Relaxed structures: Sc3Au2Ga4

Films of Sc3Au2Ga4 with (001) faces were cut to different thicknesses. Each has the bulk's composition, and bare surfaces. Indices refer to the conventional cell of the ordered crystal (C2/m). On the hexagonal axes of the simpler crystal in which Ga and Au aren't told apart, (001) is of the type {10-11}. The in-plane lattice was held at the bulk's, and all atoms relaxed.

The (001) surface of Sc3Au2Ga4 (C2/m), 7.3 Å film, relaxed in r2SCAN:
9
Lattice="4.3743 0 0 -2.1871 5.0606 0 0 0 18.3966" pbc="T T F"
Ga 0 2.526 6.42
Sc 2.187 0.733 6.73
Au 2.187 3.671 7.185
Ga 0 0.773 8.586
Sc 0 3.608 9.198
Ga 2.187 1.383 9.81
Au 2.187 3.545 11.211
Sc 0 1.423 11.666
Ga 0 4.691 11.976

The (001) surface of Sc3Au2Ga4 (C2/m), 7.3 Å film, relaxed in PBEsol:
9
Lattice="4.372 0 0 -2.186 4.9926 0 0 0 18.3966" pbc="T T F"
Ga 0 2.44 6.458
Sc 2.186 0.662 6.761
Au 2.186 3.568 7.211
Ga 0 0.706 8.635
Sc 0 3.56 9.198
Ga 2.186 1.421 9.761
Au 2.186 3.552 11.186
Sc 0 1.465 11.636
Ga 0 4.679 11.939

The (001) surface of Sc3Au2Ga4 (C2/m), 14.6 Å film, relaxed in r2SCAN:
18
Lattice="4.3743 0 0 -2.1871 5.0606 0 0 0 25.6983" pbc="T T F"
Ga 0 2.592 6.386
Sc 2.187 0.802 6.686
Au 2.187 3.75 7.128
Ga 0 0.843 8.553
Sc 0 3.696 9.122
Ga 2.187 1.451 9.728
Au 2.187 3.555 11.16
Sc 0 1.549 11.683
Ga 0 4.662 11.852
Ga 2.187 1.102 13.846
Sc 2.187 4.215 14.015
Au 0 2.209 14.539
Ga 0 4.313 15.971
Sc 2.187 2.068 16.577
Ga 2.187 4.922 17.145
Au 0 2.014 18.57
Sc 0 4.962 19.013
Ga 2.187 3.172 19.313

The (001) surface of Sc3Au2Ga4 (C2/m), 14.6 Å film, relaxed in PBEsol:
18
Lattice="4.372 0 0 -2.186 4.9926 0 0 0 25.6983" pbc="T T F"
Ga 0 2.447 6.463
Sc 2.186 0.672 6.756
Au 2.186 3.589 7.185
Ga 0 0.71 8.639
Sc 0 3.587 9.173
Ga 2.186 1.412 9.727
Au 2.186 3.495 11.168
Sc 0 1.497 11.685
Ga 0 4.56 11.884
Ga 2.186 1.127 13.815
Sc 2.186 4.19 14.014
Au 0 2.192 14.531
Ga 0 4.275 15.971
Sc 2.186 2.1 16.525
Ga 2.186 4.977 17.059
Au 0 2.098 18.514
Sc 2.186 0.022 18.942
Ga 2.186 3.24 19.235

The (001) surface of Sc3Au2Ga4 (C2/m), 21.9 Å film, relaxed in r2SCAN:
27
Lattice="4.3743 0 0 -2.1871 5.0606 0 0 0 33.0001" pbc="T T F"
Ga 0 2.677 6.341
Sc 2.187 0.886 6.642
Au 2.187 3.834 7.086
Ga 0 0.931 8.504
Sc 0 3.779 9.076
Ga 2.187 1.536 9.68
Au 2.187 3.629 11.132
Sc 0 1.635 11.641
Ga 0 4.752 11.793
Ga 2.187 1.19 13.788
Sc 2.187 4.308 13.976
Au 0 2.274 14.498
Ga 0 4.368 15.934
Sc 2.187 2.156 16.5
Ga 2.187 5.004 17.066
Au 0 2.038 18.502
Sc 2.187 0.004 19.024
Ga 2.187 3.122 19.212
Ga 2.187 4.621 21.207
Sc 0 2.677 21.359
Au 2.187 0.684 21.868
Ga 2.187 2.776 23.32
Sc 0 0.533 23.924
Ga 0 3.381 24.496
Au 2.187 0.479 25.914
Sc 2.187 3.426 26.359
Ga 0 1.635 26.659

The (001) surface of Sc3Au2Ga4 (C2/m), 21.9 Å film, relaxed in PBEsol:
27
Lattice="4.372 0 0 -2.186 4.9926 0 0 0 33.0001" pbc="T T F"
Ga 0 2.453 6.463
Sc 2.186 0.674 6.755
Au 2.186 3.588 7.191
Ga 0 0.72 8.628
Sc 0 3.59 9.177
Ga 2.186 1.414 9.719
Au 2.186 3.469 11.2
Sc 0 1.489 11.676
Ga 0 4.564 11.874
Ga 2.186 1.154 13.791
Sc 2.186 4.216 14.021
Au 0 2.198 14.522
Ga 0 4.276 15.967
Sc 2.186 2.127 16.5
Ga 2.186 4.971 17.033
Au 0 2.056 18.479
Sc 2.186 0.038 18.979
Ga 2.186 3.101 19.21
Ga 2.186 4.683 21.127
Sc 0 2.765 21.324
Au 2.186 0.785 21.8
Ga 2.186 2.841 23.281
Sc 0 0.665 23.823
Ga 0 3.534 24.372
Au 2.186 0.666 25.809
Sc 2.186 3.58 26.245
Ga 0 1.801 26.537
